Crystal record: MgZnSi2O6 (I222)

MgZnSi2O6 was built from ZnSiO3 (C2/c) by replacing 50% of the Zn by Mg in an ordered pattern.

Method
We optimised the atoms and lattice with plane-wave PBEsol, keeping the symmetry. We then ran the hybrid PBE0 on the result. For comparison we relaxed it with the machine-learned potential SevenNet-0.

Computing times, on virtual CPUs of a shared Intel Xeon (Granite Rapids) server
Method | k-points | One run
PBEsol | 4×4×4 | 1.9 min on 1 CPU
r2SCAN+D3(BJ)-ATM | 4×4×4 | 54 s on 1 CPU
PBE0 | 2×2×2 | 2.7 min on 1 CPU
SevenNet-0 | n/a | 1.8 s on 1 CPU
One run is the wall time to compute the 20-atom cell from scratch, at fixed geometry with those k-points, plus any analysis of its bands, orbitals and charges, which differs between methods.

The PBE0 k-mesh misses a band edge, which was reached by a step of 0.10 eV along the PBEsol bands.

Structure
{"space_group": "I222 (No. 23)", "abc_angstrom": [5.471, 9.448, 10.884], "angles": [90, 90, 90], "sites": [["O", "4g", 0, 0.2543, 0], ["O", "4h", 0, 0.2484, 0.5], ["O", "8k", 0.2512, 0.1075, 0.3329], ["O", "8k", 0.2489, 0.3926, 0.3366], ["Si", "8k", 0.25, 0.2487, 0.418], ["Mg", "4j", 0.5, 0, 0.2483], ["Zn", "4i", 0, 0, 0.2484]]}

Properties
Band gap (eV): PBEsol gives 3.95, PBE0 gives 6.59
Formation energy (eV/atom): PBEsol gives −2.552, SevenNet-0 gives −2.548
Volume per atom (Å³): PBEsol gives 14.06, SevenNet-0 gives 14.41
Bulk modulus (GPa): SevenNet-0 gives 117
Harmonic-mean electron mass (m_e): PBEsol gives 0.487

In PBEsol the gap is indirect; the valence edge is mainly O p. The force field rigid-ion Morse has no result, as it relaxes the crystal to another structure.

Stability
At 0 K, SevenNet-0 finds no imaginary vibration at the zone centre. Its PBEsol energy of mixing from ZnSiO3 and MgSiO3 in the Ibam structure is −4 meV/atom.